Relaxed structures: Cu2MnGeS4

Shear strain was applied to Cu2MnGeS4 between [001] and [100]. The strain is the decrease of the right angle between them, in hundredths of a radian. Indices refer to the conventional cell of the ordered crystal (Pmn21). Only the atoms relaxed in the strained cells.

Cu2MnGeS4 (Pmn21), spin-polarized, relaxed in PBE (VASP):
{"group": "Pmn2_1", "cell": {"a": 7.612, "b": 6.516, "c": 6.254}, "sites": [["Cu", "4b", 0.2498, 0.6734, 0.0089], ["Ge", "2a", 0, 0.1716, 0.0022], ["Mn", "2a", 0, 0.8399, 0.5035], ["S", "2a", 0, 0.1824, 0.3668], ["S", "2a", 0, 0.8408, 0.8872], ["S", "4b", 0.2414, 0.3394, 0.877]]}

Cu2MnGeS4 (Pmn21), +1.5% shear strain between [001] and [100], spin-polarized, relaxed in PBE (VASP):
{"group": "Pc", "cell": {"a": 6.255, "b": 6.516, "c": 9.779, "beta": 128.89}, "sites": [["Cu", "2a", 0.2592, 0.3268, 0.2492], ["Cu", "2a", 0.7574, 0.3264, 0.7497], ["Ge", "2a", 0.002, 0.1716, 0.4998], ["Mn", "2a", 0.5025, 0.1602, 0.999], ["S", "2a", 0.1181, 0.3397, 0.7419], ["S", "2a", 0.3671, 0.1824, 0.5003], ["S", "2a", 0.6368, 0.3393, 0.2591], ["S", "2a", 0.8883, 0.1591, 0.0011]]}

Cu2MnGeS4 (Pmn21), +3% shear strain between [001] and [100], spin-polarized, relaxed in PBE (VASP):
{"group": "Pc", "cell": {"a": 6.255, "b": 6.516, "c": 9.707, "beta": 128.38}, "sites": [["Cu", "2a", 0.2597, 0.3269, 0.2486], ["Cu", "2a", 0.7559, 0.3261, 0.7492], ["Ge", "2a", 0.0017, 0.1717, 0.4995], ["Mn", "2a", 0.5015, 0.1604, 0.9979], ["S", "2a", 0.1178, 0.3401, 0.7423], ["S", "2a", 0.3675, 0.1822, 0.5007], ["S", "2a", 0.6379, 0.3392, 0.2595], ["S", "2a", 0.8894, 0.159, 0.0023]]}

Cu2MnGeS4 (Pmn21), +4.5% shear strain between [001] and [100], spin-polarized, relaxed in PBE (VASP):
{"group": "Pc", "cell": {"a": 6.256, "b": 6.516, "c": 9.635, "beta": 127.86}, "sites": [["Cu", "2a", 0.2603, 0.3269, 0.248], ["Cu", "2a", 0.7543, 0.3258, 0.7489], ["Ge", "2a", 0.0015, 0.1719, 0.4993], ["Mn", "2a", 0.5004, 0.1608, 0.9967], ["S", "2a", 0.1174, 0.3405, 0.7428], ["S", "2a", 0.368, 0.1818, 0.5011], ["S", "2a", 0.6391, 0.3392, 0.2599], ["S", "2a", 0.8905, 0.1587, 0.0034]]}
